Relaxed structures: SnGe

One point defect at a time was put into SnGe: Ge vacancy (site 1 of 3); Sn vacancy (site 2 of 3); Sn vacancy (site 3 of 3). The perfect cell has 24 atoms. Its lattice was held, and the atoms relaxed.

SnGe (P21), relaxed in PBEsol:
{"group": "P2_1", "cell": {"a": 6.287, "b": 6.344, "c": 7.544, "beta": 90.7}, "sites": [["Ge", "2a", 0.169, 0.6016, 0.3782], ["Ge", "2a", 0.358, 0.3968, 0.866], ["Ge", "2a", 0.4356, 0.148, 0.6171], ["Sn", "2a", 0.0613, 0.851, 0.1043], ["Sn", "2a", 0.1188, 0.1831, 0.3664], ["Sn", "2a", 0.3954, 0.8194, 0.8449]]}

A neutral Ge vacancy (site 1 of 3) in SnGe (P21), 24-atom cell, relaxed in PBEsol:
23
Lattice="6.2867 6.3439 -0.0386 6.2867 -6.3439 -0.0386 -6.2404 0 -7.5048" pbc="T T T"
Sn 0.339 -1.017 -6.813
Sn 0.418 5.462 -6.662
Ge 4.008 -0.643 -6.596
Ge -2.279 -0.572 -6.389
Sn -2.659 2.085 -6.382
Sn 4.149 2.167 -6.413
Sn 1.496 1.199 -5.258
Ge 3.517 -2.177 -4.678
Sn 7.003 1.255 -4.688
Ge 1.029 -2.407 -4.598
Ge 1.105 3.824 -4.629
Ge 3.61 4.212 -4.509
Ge 2.948 -5.35 -2.906
Ge 2.807 0.835 -2.869
Sn 5.473 -2.139 -2.768
Ge 5.294 0.591 -2.711
Sn 5.627 4.712 -2.605
Sn 5.602 -4.785 -1.423
Sn 8.719 -1.203 -1.329
Sn 2.518 -1.207 -1.096
Ge 2.01 2.422 -1.095
Ge 8.507 2.429 -0.966
Sn 5.808 2.363 -0.755

A neutral Ge vacancy (site 1 of 3) in SnGe (P21), 24-atom cell, relaxed in r2SCAN:
23
Lattice="6.3302 6.3907 -0.0329 6.3302 -6.3907 -0.0329 -6.2914 0 -7.6658" pbc="T T T"
Sn 0.408 -0.988 -6.803
Ge 4.119 -0.696 -6.708
Sn -2.556 2.055 -6.655
Sn 0.462 5.542 -6.714
Ge -2.222 -0.604 -6.601
Sn 3.959 2.091 -6.605
Sn 1.439 1.194 -5.145
Ge 3.562 -2.31 -4.898
Ge 1.148 3.853 -4.752
Ge 3.667 4.199 -4.761
Ge 1.084 -2.543 -4.729
Sn 7.187 1.19 -4.677
Sn 5.493 -2.125 -2.993
Sn -0.677 -1.658 -2.844
Ge 5.318 0.576 -2.831
Ge 2.835 0.853 -2.827
Ge 9.199 1.012 -2.711
Sn 5.577 -4.569 -1.412
Sn 8.775 -1.215 -1.167
Ge 2.022 2.449 -1.08
Sn 2.481 -1.171 -1.043
Sn 5.774 2.452 -0.994
Ge 8.436 2.556 -0.921

A neutral Sn vacancy (site 2 of 3) in SnGe (P21), 24-atom cell, relaxed in PBEsol:
23
Lattice="6.2867 6.3439 -0.0386 6.2867 -6.3439 -0.0386 -6.2404 0 -7.5048" pbc="T T T"
Sn 0.376 5.176 -6.813
Sn 0.382 -0.761 -6.714
Ge -2.294 -0.599 -6.607
Ge 3.969 -0.743 -6.483
Sn 3.739 2.001 -6.41
Sn -2.38 2.14 -6.35
Ge 1.246 -2.47 -4.8
Sn 7.071 1.127 -4.808
Ge 3.497 4.15 -4.791
Sn 0.649 1.477 -4.731
Ge 3.77 -2.184 -4.379
Ge 1.015 4.227 -4.255
Ge 2.799 1.091 -3.059
Ge 5.176 0.192 -2.969
Ge 9.132 0.978 -2.968
Sn 5.542 4.27 -3.035
Ge -0.983 0.585 -2.754
Sn 2.536 -1.118 -1.364
Sn 8.662 -1.078 -1.237
Sn 5.834 2.164 -1.053
Ge 8.519 2.539 -1.116
Ge 2.317 2.572 -1.074
Sn 6.156 -4.684 -0.428

A neutral Sn vacancy (site 3 of 3) in SnGe (P21), 24-atom cell, relaxed in PBEsol:
23
Lattice="6.2867 6.3439 -0.0386 6.2867 -6.3439 -0.0386 -6.2404 0 -7.5048" pbc="T T T"
Sn 0.436 -0.778 -6.885
Ge -2.3 -0.475 -6.85
Sn 0.353 5.398 -6.791
Ge 3.993 -0.556 -6.492
Sn 3.866 2.149 -6.512
Ge 1.155 -2.503 -4.865
Ge 3.59 4.319 -4.89
Sn 7.187 1.159 -4.829
Sn 0.663 1.312 -4.809
Ge 1.132 3.954 -4.656
Ge 3.429 -1.588 -4.243
Ge 2.762 0.702 -3.116
Sn 5.58 4.282 -2.982
Ge 9.051 0.671 -2.891
Ge -1.028 0.657 -2.795
Ge 5.288 0.938 -2.827
Sn 5.72 -1.826 -2.626
Sn 2.356 -1.489 -1.339
Sn 8.911 -1.561 -1.208
Ge 8.288 2.137 -1.022
Sn 6.096 -4.136 -0.785
Ge 2.626 1.746 -0.683
Sn 5.571 2.485 -0.541
